Relaxed structures: Pd2Ni2GeSi3

Biaxial strain was applied to Pd2Ni2GeSi3 in the (001) plane. Positive strain is tensile. Indices refer to the conventional cell of the ordered crystal (Pm). The atoms and the rest of the lattice relaxed, so that the only stress is the imposed one.

Pd2Ni2GeSi3 (Pm), relaxed in PBE (GPAW):
{"group": "Pm", "cell": {"a": 5.482, "b": 3.449, "c": 5.964, "beta": 90.44}, "sites": [["Ge", "1b", 0.3372, 0.5, 0.0837], ["Ni", "1a", 0.5125, 0, 0.3199], ["Ni", "1b", 0.4947, 0.5, 0.6856], ["Pd", "1a", 0.9942, 0, 0.1978], ["Pd", "1b", 0.9931, 0.5, 0.7992], ["Si", "1a", 0.2053, 0, 0.5774], ["Si", "1a", 0.6664, 0, 0.9136], ["Si", "1b", 0.7966, 0.5, 0.4228]]}

Pd2Ni2GeSi3 (Pm), -0.5% biaxial strain in the (001) plane, relaxed in PBE (GPAW):
{"group": "Pm", "cell": {"a": 5.453, "b": 3.433, "c": 5.996, "beta": 90.49}, "sites": [["Ge", "1b", 0.3377, 0.5, 0.0828], ["Ni", "1a", 0.5123, 0, 0.3199], ["Ni", "1b", 0.4945, 0.5, 0.6856], ["Pd", "1a", 0.9945, 0, 0.1978], ["Pd", "1b", 0.993, 0.5, 0.7994], ["Si", "1a", 0.2046, 0, 0.5763], ["Si", "1a", 0.6664, 0, 0.9142], ["Si", "1b", 0.797, 0.5, 0.424]]}

Pd2Ni2GeSi3 (Pm), -1% biaxial strain in the (001) plane, relaxed in PBE (GPAW):
{"group": "Pm", "cell": {"a": 5.426, "b": 3.415, "c": 6.029, "beta": 90.55}, "sites": [["Ge", "1b", 0.3382, 0.5, 0.0818], ["Ni", "1a", 0.512, 0, 0.3199], ["Ni", "1b", 0.4943, 0.5, 0.6857], ["Pd", "1a", 0.9947, 0, 0.1979], ["Pd", "1b", 0.993, 0.5, 0.7996], ["Si", "1a", 0.204, 0, 0.5751], ["Si", "1a", 0.6665, 0, 0.9148], ["Si", "1b", 0.7974, 0.5, 0.4252]]}

Pd2Ni2GeSi3 (Pm), -1.5% biaxial strain in the (001) plane, relaxed in PBE (GPAW):
{"group": "Pm", "cell": {"a": 5.398, "b": 3.398, "c": 6.063, "beta": 90.61}, "sites": [["Ge", "1b", 0.3386, 0.5, 0.0809], ["Ni", "1a", 0.5117, 0, 0.32], ["Ni", "1b", 0.4941, 0.5, 0.6858], ["Pd", "1a", 0.9948, 0, 0.1979], ["Pd", "1b", 0.993, 0.5, 0.7997], ["Si", "1a", 0.2035, 0, 0.5739], ["Si", "1a", 0.6666, 0, 0.9154], ["Si", "1b", 0.7978, 0.5, 0.4264]]}

Pd2Ni2GeSi3 (Pm), -1.5% biaxial strain in the (001) plane, other dimensions held, relaxed in PBE (GPAW):
{"group": "Pm", "cell": {"a": 5.398, "b": 3.398, "c": 5.963, "beta": 90.43}, "sites": [["Ge", "1b", 0.339, 0.5, 0.0825], ["Ni", "1a", 0.513, 0, 0.3205], ["Ni", "1b", 0.4932, 0.5, 0.6848], ["Pd", "1a", 0.9959, 0, 0.1968], ["Pd", "1b", 0.9921, 0.5, 0.8008], ["Si", "1a", 0.2029, 0, 0.5756], ["Si", "1a", 0.6652, 0, 0.9144], ["Si", "1b", 0.7987, 0.5, 0.4247]]}
